Relaxed structures: Pb2CGe

The amount of N in Pb2CGe was varied, by putting it in place of one C atom in cells of 28 and 16 atoms. In each cell the atoms and the lattice relaxed.

Pb2CGe (R3m), relaxed in LDA (CP2K):
{"group": "R3m", "cell": {"a": 3.978, "c": 20.147}, "sites": [["C", "3a", 0, 0, 0.9994], ["Ge", "3a", 0, 0, 0.4977], ["Pb", "3a", 0, 0, 0.3648], ["Pb", "3a", 0, 0, 0.8882]]}

N substituting for C in Pb2CGe (R3m), 14.3% N, relaxed in r2SCAN (VASP):
{"group": "R3", "cell": {"a": 10.863, "c": 20.816}, "sites": [["C", "9b", 0.0471, 0.2368, 0.6657], ["C", "9b", 0.1419, 0.7124, 0.9994], ["Ge", "3a", 0, 0, 0.4968], ["Ge", "9b", 0.0452, 0.2358, 0.1639], ["Ge", "9b", 0.1427, 0.7151, 0.4984], ["N", "3a", 0, 0, 0.9989], ["Pb", "3a", 0, 0, 0.3641], ["Pb", "3a", 0, 0, 0.8894], ["Pb", "9b", 0.0456, 0.2367, 0.5554], ["Pb", "9b", 0.0479, 0.2394, 0.0302], ["Pb", "9b", 0.1415, 0.7121, 0.8894], ["Pb", "9b", 0.1438, 0.7142, 0.3646]]}

N substituting for C in Pb2CGe (R3m), 14.3% N, relaxed in LDA (CP2K):
{"group": "R3", "cell": {"a": 10.561, "c": 20.107}, "sites": [["C", "9b", 0.0452, 0.2355, 0.6662], ["C", "9b", 0.1426, 0.7119, 0.9993], ["Ge", "3a", 0, 0, 0.4972], ["Ge", "9b", 0.0457, 0.2364, 0.1638], ["Ge", "9b", 0.143, 0.7158, 0.4989], ["N", "3a", 0, 0, 0.9996], ["Pb", "3a", 0, 0, 0.3645], ["Pb", "3a", 0, 0, 0.8883], ["Pb", "9b", 0.0448, 0.2363, 0.5548], ["Pb", "9b", 0.0486, 0.2413, 0.0302], ["Pb", "9b", 0.1418, 0.7124, 0.8881], ["Pb", "9b", 0.1432, 0.7134, 0.3654]]}

N substituting for C in Pb2CGe (R3m), 25% N, relaxed in r2SCAN (VASP):
{"group": "R3m", "cell": {"a": 8.227, "c": 20.771}, "sites": [["C", "9b", 0.1668, 0.3336, 0.3341], ["Ge", "3a", 0, 0, 0.5024], ["Ge", "9b", 0.1671, 0.3342, 0.8355], ["N", "3a", 0, 0, 0.0003], ["Pb", "3a", 0, 0, 0.1101], ["Pb", "3a", 0, 0, 0.6357], ["Pb", "9b", 0.1669, 0.3339, 0.4446], ["Pb", "9b", 0.1672, 0.3344, 0.9697]]}

N substituting for C in Pb2CGe (R3m), 25% N, relaxed in LDA (CP2K):
{"group": "R3m", "cell": {"a": 8.004, "c": 20.055}, "sites": [["C", "9b", 0.1671, 0.3342, 0.3322], ["Ge", "3a", 0, 0, 0.4979], ["Ge", "9b", 0.0026, 0.5013, 0.4983], ["N", "3a", 0, 0, 0.0012], ["Pb", "3a", 0, 0, 0.3648], ["Pb", "3a", 0, 0, 0.8898], ["Pb", "9b", 0.0005, 0.5002, 0.8873], ["Pb", "9b", 0.0036, 0.5018, 0.3643]]}
